Crystal record: HfTa2C3 (Immm)

The starting structure is that of TaC (Fm-3m), with 1/3 of the Ta replaced by Hf in one ordered arrangement.

Structure relaxed by LDA in the program GPAW. Relaxed separately: the machine-learned potential PET-OMAD-S and r2SCAN (our DFT code).

Computing times, on virtual CPUs of a shared Intel Xeon (Granite Rapids) server
Method | k-points | One run
LDA (GPAW) | 12×12×12 | 3.8 min on 4 CPUs
r2SCAN (our DFT code) | 12×12×12 | not given
PET-OMAD-S | n/a | under 1 s on 1 CPU
One run is the wall time to compute the 6-atom cell from scratch, at fixed geometry with those k-points, plus any analysis of its bands, orbitals and charges, which differs between methods.

The density of states is a broadened average over interpolated bands, and can be 20% or more from the value at the Fermi level itself. The formation energy's elemental references include diamond-cubic C. The k-mesh alone can make changes of about 3% in the density of states, so its trend here is hardly resolved.

Orthorhombic, Immm (No. 71), with a = 3.151 Å, b = 4.462 Å, c = 9.461 Å
C 4j (0, 1/2, 0.171), 2b (1/2, 0, 0)
Hf 2c (0, 0, 1/2)
Ta 4i (0, 0, 0.165)

Property | LDA | PET-OMAD-S | r2SCAN
Formation energy (eV/atom) | −0.830 | −0.838 | −0.901
Volume per atom (Å³) | 11.08 | 11.30 | 11.50
Bulk modulus (GPa) | n/a | 283 | n/a
Density of states at E_F (states/eV per atom) | 0.27 | n/a | 0.26
Shear modulus (GPa) | n/a | 162 | n/a
Highest phonon at Γ (cm⁻¹) | n/a | 655 | n/a

It has no band gap in LDA.

At 0 K, LDA in our DFT code finds no imaginary vibration at the zone centre.